Magnetic moments of K2CrAuF8 (Immm)

The starting structure is that of CsAuF4 (Immm), with the Au on one of its sites replaced by Cr, and Cs replaced by K.

VASP relaxed the atoms and the lattice in PBE+U, with PBE PAW potentials (F, K_sv, Cr_pv, Au), a 520 eV cutoff, Gaussian smearing of 0.05 eV, U = 3.7 eV on Cr d and 5×5×5 k-points along the computed cell's own vectors. r2SCAN was run once at that geometry, with no U, from the same starting spins. Its potential for Cr has the 3p shell in the core. The spins are collinear and spin–orbit coupling is left out, so no moment has an orbital part. An atom's moment is the part within a sphere round it, so the atoms' moments needn't add up to the cell's. In a test, such moments on V to Ni lay typically 0.2 to 0.4 μB from measured ordered moments. In a test, a search of spin orders like the one below ended with antiparallel spins for three in four known antiferromagnets, and with parallel ones for seven in eight ferromagnets.

Computing times, on virtual CPUs of a shared Intel Xeon server
Method | k-points | Work | Runs | Total CPU time
PBE+U (VASP) | 5×5×5 | 1 cell of 12 atoms, relaxed | 7 | 4.4 h
r2SCAN (VASP) | 5×5×5 | 1 cell of 12 atoms, fixed geometry | 1 | 74 min
A total includes any relaxation, mostly from another method's geometry, and further runs for band edges, spin states, other properties or references, whose cells and meshes can differ.

A machine-learned potential finds that the relaxed structure, once disturbed, distorts and gains about 94 meV per atom or more. The PBE+U formation energy is against the pure elements, each relaxed by the same method but with no U on Cr. It includes the fitted corrections of Wang et al. (2021) that the Materials Project uses: −0.462 eV for each F and −1.999 eV for each Cr. In a test on known compounds, such values lay typically 0.05 eV per atom from measured enthalpies, and over 0.18 in one case of ten. It doesn't show whether the crystal is stable against other compounds.

The crystal is orthorhombic (Immm). Its 12-atom cell in extended XYZ format, in Å:
12
Lattice="-2.6944 3.2018 5.9263 2.6944 -3.2018 5.9263 2.6944 3.2018 -5.9263" pbc="T T T"
F 2.694 1.348 0
F 0 0 4.069
F 2.694 1.827 4.532
F 0 5.028 1.394
F 0 1.854 5.926
F 2.694 -1.827 4.532
F 0 0 7.784
F 0 1.375 1.394
K 2.694 0 2.515
K 0 3.202 3.412
Cr 0 0 5.926
Au 0 0 0

Spin moments in μB, in the same order of atoms:
PBE+U: −0.02 −0.02 0.00 0.00 −0.02 0.00 −0.02 0.00 0.00 0.00 2.99 0.00
r2SCAN: −0.02 −0.02 0.00 0.00 −0.02 0.00 −0.02 0.00 0.00 0.00 2.91 0.00

Property | Method and value
Net spin moment of the 12-atom cell | PBE+U gives 3.00 μB, r2SCAN gives 3.00 μB
Formation energy | PBE+U gives −2.435 eV/atom
Volume | PBE+U gives 17.04 Å³ per atom

In PBE+U the state given has parallel spins, and a gap at the computed k-points. Its spins started with sizes of 4 μB on Cr. The crystal was first relaxed from a start with parallel spins, and two other patterns of signs were then tried at that geometry. The first state is the one given. The nearest other had antiparallel spins that cancel, and lay within 1 meV per atom of Cr of it, above or below. So small a difference leaves the true order open. The relaxation kept the symmetry of the atoms and their starting spins. Any distortions of under 0.02 Å were then averaged out.